Hexagonal Ti4ZnInO2 from first principles

Ti4ZnInO2 was derived from Ti4ZnInN2 (P-6m2) by replacing N by O.

Method
Our DFT code relaxed the cell in r2SCAN, with our DFT code's soft PAW datasets, plane waves to 500 eV, Gaussian smearing of 0.1 eV. A copy was also relaxed with the hybrid HSE06 (our DFT code), PBEsol (our DFT code) and rVV10+U (VASP; U = 3 eV on Ti d, U = 7.5 eV on Zn d).

Computing times, on virtual CPUs of a shared AMD EPYC server
Method | k-points | One run
r2SCAN (our DFT code) | 13×13×3 | 47 s on 1 CPU
PBEsol (our DFT code) | 13×13×3 | 33 s on 1 CPU
rVV10+U (VASP) | 13×13×3 | not given
r2SCAN (our DFT code, second run) | 13×13×3 | 28 s on 1 CPU
HSE06 (our DFT code) | 11×11×3 | 51 s on 6 CPUs
One run is the wall time to compute the 8-atom cell from scratch, at fixed geometry with those k-points, plus any analysis of its bands, orbitals and charges, which differs between methods.

HSE06 tends to make a metal's bands too wide and its moments too large, so a GGA is often nearer to measurement. The density of states is a broadened average over interpolated bands, and can be 20% or more from the value at the Fermi level itself.

Structure
The crystal is hexagonal (P-6m2). Its primitive cell in POSCAR format:
Ti4ZnInO2
1.0
2.6121 1.5081 0
-2.6121 1.5081 0
0 0 13.7783
O Ti Zn In
2 4 1 1
Direct
0.6667 0.3333 0.2396
0.6667 0.3333 0.7604
0 0 0.3278
0 0 0.6722
0.3333 0.6667 0.1555
0.3333 0.6667 0.8445
0 0 0
0.3333 0.6667 0.5

Properties
Formation energy (eV/atom): r2SCAN gives −1.428, HSE06 gives −1.321, PBEsol gives −1.414
Volume per atom (Å³): r2SCAN gives 13.57, HSE06 gives 13.46, PBEsol gives 13.32, rVV10+U gives 14.43
Bulk modulus (GPa): HSE06 gives 154, PBEsol gives 150
Density of states at E_F (states/eV per atom): r2SCAN gives 0.67, HSE06 gives 0.45, PBEsol gives 0.65, rVV10+U gives 0.81
Shear modulus (GPa): HSE06 gives 83, PBEsol gives 76
Debye temperature from elasticity (K): HSE06 gives 510, PBEsol gives 486

It has no band gap in r2SCAN, and the states at the Fermi level are mainly Ti d. It has none in HSE06 either. The machine-learned potential MACE-MPA-0 disagrees on the shear modulus, giving 53 GPa.

Stability
At 0 K, r2SCAN finds no imaginary vibration at the zone centre.